Computed properties of Co6Ge2Si (P-62m)

Co6Ge2Si was derived from Ni6Ge2Si (P-62m) by replacing Ni by Ru, then replacing Ru by Co.

We optimised the atoms and lattice with plane-wave r2SCAN in our DFT code, keeping the symmetry. For comparison we relaxed it with PBEsol (our DFT code) and the machine-learned potential PET-OMat-S.

Computing times, on virtual CPUs of a shared AMD EPYC server
Method | k-points | One run
r2SCAN (our DFT code) | 5×5×11 | 1.8 min on 1 CPU
r2SCAN (GPAW) | 5×5×11 | not given
PBEsol (our DFT code) | 5×5×11 | 63 s on 1 CPU
r2SCAN+rVV10 (our DFT code) | 5×5×11 | 73 s on 1 CPU
HSE06 (our DFT code) | 5×5×10 | 2 min on 8 CPUs
PET-OMat-S | n/a | under 1 s on 1 CPU
PBEsol+DMFT (w2dynamics) | 12×6×6 | not given
One run is the wall time to compute the 9-atom cell from scratch, at fixed geometry with those k-points, plus any analysis of its bands, orbitals and charges, which differs between methods. DMFT's k-points and times are for primitive cells, which can have fewer atoms, and one run covers its bands and all the iterations of its loop.

r2SCAN tends to overstate a metal's moments. The density of states is a broadened average over interpolated bands, and can be 20% or more from the value at the Fermi level itself. Bulk Co6Ge2Si was computed with parallel spins. At its relaxed geometry under PBEsol, one antiparallel start ends within 15 meV per magnetic atom, so the true order is left open. That test may not hold for r2SCAN, which finds much larger moments.

The crystal is hexagonal (P-62m). Its primitive cell in POSCAR format:
Co6Ge2Si
1.0
6.5915 0 0
-3.2958 5.7084 0
0 0 2.7084
Si Co Ge
1 6 2
Direct
0 0 0.5
0.2851 0 0
0.7149 0.7149 0
0 0.2851 0
0.6323 0 0.5
0.3677 0.3677 0.5
0 0.6323 0.5
0.3333 0.6667 0
0.6667 0.3333 0

Property | r2SCAN | PBEsol | PET-OMat-S
Formation energy (eV/atom) | −0.064 | −0.239 | −0.200
Spin moment per atom (μB) | 0.78 | 0.56 | n/a
Volume per atom (Å³) | 11.32 | 11.01 | 11.48
Bulk modulus (GPa) | n/a | n/a | 178
Density of states within 0.4 eV of E_F (states/eV per atom) | 0.84 | 1.26 | n/a

It has no band gap in r2SCAN, and the states at the Fermi level are mainly Co d. The hybrid HISS in our DFT code has no result, as its relaxation didn't settle in 14 steps. Dynamical mean-field theory (PBEsol+DMFT in w2dynamics; U = 7.3 eV and J = 0.88 eV on Co d) describes the paramagnet at 600 K. Such results depend on U and J. The paramagnet is a Fermi liquid. It has a mass enhancement of 1.8 and no large unscreened d moment.

At 0 K, PET-OMat-S finds no imaginary vibration in a supercell of 36 atoms.